WNi4 (Immm)

WNi4 was modelled from VNi4 (Immm) by replacing V by W.

Method
VASP relaxed the cell in r2SCAN, with PBE PAW potentials (Ni, W_sv), a 500 eV cutoff, Gaussian smearing of 0.1 eV. A copy was also relaxed with PBEsol (VASP) and the machine-learned potential MACE-MPA-0.

Computing times, on virtual CPUs of a shared Intel Xeon server
Method | k-points | One run
r2SCAN (VASP) | 14×14×14 | not given
r2SCAN (GPAW) | 14×14×14 | 31 min on 8 CPUs
PBEsol (VASP) | 14×14×14 | not given
r2SCAN-L (VASP) | 14×14×14 | not given
r2SCAN+rVV10 (VASP) | 14×14×14 | not given
MACE-MPA-0 | n/a | under 1 s on 1 CPU
One run is the wall time to compute the 5-atom cell from scratch, at fixed geometry with those k-points, plus any analysis of its bands, orbitals and charges, which differs between methods.

The properties listed below are for a state with no moment on Ni. The density of states is a broadened average over interpolated bands, and can be 20% or more from the value at the Fermi level itself. The k-mesh alone can make changes of about 3% in the density of states, so its trend here is hardly resolved. A review of the runs doubts the density of states, as the average over energy may be far from the value at the Fermi level itself, and can even change the other way.

Structure
The crystal is orthorhombic (Immm). Its primitive cell in extended XYZ format, in Å:
5
Lattice="-2.5817 0 0 0 3.566 0 1.2909 -1.783 -6.276" pbc="T T T"
W 0 0 0
Ni -1.291 1.783 -3.75
Ni 0 0 -2.526
Ni -1.291 1.783 -1.306
Ni 0 0 -4.97

Properties
Method | Formation energy (eV/atom) | Volume per atom (Å³) | Bulk modulus (GPa) | Density of states within 0.4 eV of E_F (states/eV per atom)
r2SCAN | 0.048 | 11.56 | n/a | 1.30
PBEsol | −0.023 | 11.44 | n/a | 1.33
MACE-MPA-0 | −0.007 | 11.89 | 214 | n/a

It has no band gap in r2SCAN, and the states at the Fermi level are mainly Ni d.

Experiment
A sample of this composition has been made, with a cell that fits Fm-3m (Orrillo et al., 2017).

Stability
At 0 K, MACE-MPA-0 finds no imaginary vibration in a supercell of 80 atoms. In r2SCAN it is unstable against its elements.